Y4RuAg3 (P4/mmm)

Y4RuAg3 was modelled from Y4RuCu3 (P4/mmm) by replacing Cu by Ag.

Method
Our DFT code relaxed the cell in r2SCAN, with our DFT code's soft PAW datasets, plane waves to 500 eV, Gaussian smearing of 0.1 eV. A copy was also relaxed with the hybrid HSE06 (our DFT code) and PBEsol (our DFT code).

Computing times, on virtual CPUs of a shared AMD EPYC server
Method | k-points | One run
r2SCAN (our DFT code) | 11×11×3 | 64 s on 1 CPU
PBEsol (our DFT code) | 11×11×3 | 37 s on 1 CPU
r2SCAN-L (VASP) | 11×11×3 | not given
r2SCAN+rVV10 (our DFT code) | 11×11×3 | 77 s on 2 CPUs
HSE06 (our DFT code) | 9×9×3 | 30 s on 8 CPUs
PBEsol+DMFT (w2dynamics) | 10×10×2 | not given
One run is the wall time to compute the 8-atom cell from scratch, at fixed geometry with those k-points, plus any analysis of its bands, orbitals and charges, which differs between methods. DMFT's k-points and times are for primitive cells, which can have fewer atoms, and one run covers its bands and all the iterations of its loop.

The resistivity is only the part that phonons cause in a perfect, ordered crystal, by the Boltzmann equation with harmonic phonons and no thermal expansion. In tests, half of 74 compounds measured 1.1 to 2 times r2SCAN's value, or 1.2 to 2.1 times PBEsol's, in part from their defects. A quarter measured more, carbides often several times as much, and a few about a third less than was computed. The mean over directions is the inverse of the mean conductivity, and is near a polycrystal's value. HSE06 tends to make a metal's bands too wide and its moments too large, so a GGA is often nearer to measurement.

Structure
data_Y4RuAg3
_symmetry_space_group_name_H-M 'P4/mmm'
_symmetry_Int_Tables_number 123
_cell_length_a 3.522
_cell_length_b 3.522
_cell_length_c 14.638
_cell_angle_alpha 90
_cell_angle_beta 90
_cell_angle_gamma 90
loop_
_atom_site_label
_atom_site_fract_x
_atom_site_fract_y
_atom_site_fract_z
Ag1 0.5 0.5 0.5
Ag2 0.5 0.5 0.2443
Y1 0 0 0.1112
Y2 0 0 0.3712
Ru1 0.5 0.5 0

Properties
Formation energy (eV/atom): r2SCAN gives −0.364, HSE06 gives −0.397, PBEsol gives −0.345
Volume per atom (Å³): r2SCAN gives 22.69, HSE06 gives 22.97, PBEsol gives 21.91
Resistivity from phonons at 300 K (mean over directions), in μΩ cm: r2SCAN gives 20.5, PBEsol gives 21.7
Bulk modulus (GPa): PBEsol gives 85

It has no band gap in r2SCAN. It has none in HSE06 either. Dynamical mean-field theory (PBEsol+DMFT in w2dynamics; U = 4.7 eV and J = 0.62 eV on Ru d) describes the paramagnet at 600 K. Such results depend on U and J. The paramagnet is a Fermi liquid. It has a mass enhancement of 1.0 and no large unscreened d moment.

Stability
At 0 K, r2SCAN finds no imaginary vibration in a supercell of 256 atoms.